Computed properties of Ge5SnS5Te (P3m1)

This crystal was derived from Pb5SnS5Te (P3m1; itself made from PbS by substitution) by replacing Pb by Ge.

VASP relaxed the cell in PBEsol, with PBE PAW potentials (S, Ge_d, Sn_d, Te), a 500 eV cutoff, Gaussian smearing of 0.1 eV. A copy was also relaxed with the machine-learned potential SevenNet-l3i5 and BEEF-vdW (VASP).

Computing times, on virtual CPUs of a shared Intel Xeon server
Method | k-points | One run
PBEsol (VASP) | 7×7×1 | 3.4 min on 1 CPU
BEEF-vdW (VASP) | 7×7×1 | 4.6 min on 1 CPU
HSE06 (VASP) | 8×8×1 | 12 min on 16 CPUs
HSE12s (VASP) | 4×4×1 | 6.8 min on 8 CPUs
SevenNet-l3i5 | n/a | under 1 s on 1 CPU
One run is the wall time to compute the 12-atom cell from scratch, at fixed geometry with those k-points, plus any analysis of its bands, orbitals and charges, which differs between methods. HSE06 (VASP) takes its exact exchange from every second k-point along each axis.

The cell's proportions changed by 22% as it relaxed. Spin-orbit coupling is left out of the properties listed below, though the crystal holds Te. The formation energy's elemental references include the S8 molecule. BEEF-vdW is a GGA with nonlocal correlation for dispersion forces, fitted with surface chemistry in mind. BEEF-vdW typically makes a semiconductor's gap 0.9 eV too narrow.

Property | Method and value
Band gap (eV) | PBEsol gives 0.00, BEEF-vdW gives 0.12
Formation energy (eV/atom) | PBEsol gives −0.187, SevenNet-l3i5 gives −0.179, BEEF-vdW gives −0.240
Volume per atom (Å³) | PBEsol gives 22.17, SevenNet-l3i5 gives 26.29, BEEF-vdW gives 26.21
Bulk modulus (GPa) | SevenNet-l3i5 gives 13

It has no band gap in PBEsol. It has none in HSE06 either. r2SCAN in the program VASP has no result, as its relaxation didn't settle in 14 steps.

At 0 K, SevenNet-l3i5 finds a vibration that is very soft or unstable.

data_Ge5SnS5Te
_symmetry_space_group_name_H-M 'P3m1'
_symmetry_Int_Tables_number 156
_cell_length_a 3.586
_cell_length_b 3.586
_cell_length_c 23.896
_cell_angle_alpha 90
_cell_angle_beta 90
_cell_angle_gamma 120
loop_
_atom_site_label
_atom_site_fract_x
_atom_site_fract_y
_atom_site_fract_z
S1 0.6667 0.3333 0.0775
S2 0.3333 0.6667 0.2369
S3 0.6667 0.3333 0.3967
S4 0.6667 0.3333 0.7646
S5 0.3333 0.6667 0.9196
Sn1 0 0 0.5198
Te1 0.3333 0.6667 0.613
Ge1 0 0 0.1808
Ge2 0 0 0.0211
Ge3 0 0 0.341
Ge4 0 0 0.8628
Ge5 0 0 0.7077